Relaxed structures: LiFeAs

A uniaxial stress strained LiFeAs along [001]. Positive strain is tensile. The atoms and the rest of the lattice relaxed, so that the only stress is the imposed one.

LiFeAs (P4/nmm), spin-polarized, relaxed in PBEsol (GPAW):
{"group": "P4/nmm", "origin": 2, "cell": {"a": 3.743, "c": 6.098}, "sites": [["As", "2c", 0.25, 0.25, 0.725], ["Fe", "2b", 0.25, 0.75, 0.5], ["Li", "2c", 0.25, 0.25, 0.1646]]}

LiFeAs (P4/nmm), +0.5% uniaxial strain along [001], spin-polarized, relaxed in PBEsol (GPAW):
{"group": "P4/nmm", "origin": 2, "cell": {"a": 3.739, "c": 6.126}, "sites": [["As", "2c", 0.25, 0.25, 0.7245], ["Fe", "2b", 0.25, 0.75, 0.5], ["Li", "2c", 0.25, 0.25, 0.1646]]}

LiFeAs (P4/nmm), +1.5% uniaxial strain along [001], spin-polarized, relaxed in PBEsol (GPAW):
{"group": "P4/nmm", "origin": 2, "cell": {"a": 3.733, "c": 6.187}, "sites": [["As", "2c", 0.25, 0.25, 0.7235], ["Fe", "2b", 0.25, 0.75, 0.5], ["Li", "2c", 0.25, 0.25, 0.1643]]}
